Relaxed structures: Ga2AlB3N6

In Ga2AlB3N6, every N atom was replaced by P, As or Sb. Each began in the structure of Ga2AlB3N6, and the atoms and the lattice relaxed within its symmetry.

Ga2AlB3N6 (P3m1), unstable to distortion according to a learned potential, relaxed in PBE+D3(BJ) (VASP):
{"group": "P3m1", "cell": {"a": 2.636, "c": 19.895}, "sites": [["Al", "1a", 0, 0, 0.4698], ["B", "1a", 0, 0, 0.0951], ["B", "1a", 0, 0, 0.2647], ["B", "1a", 0, 0, 0.927], ["Ga", "1a", 0, 0, 0.6017], ["Ga", "1a", 0, 0, 0.7459], ["N", "1b", "1/3", "2/3", 0.2632], ["N", "1b", "1/3", "2/3", 0.5349], ["N", "1b", "1/3", "2/3", 0.9267], ["N", "1c", "2/3", "1/3", 0.0947], ["N", "1c", "2/3", "1/3", 0.4095], ["N", "1c", "2/3", "1/3", 0.6669]]}
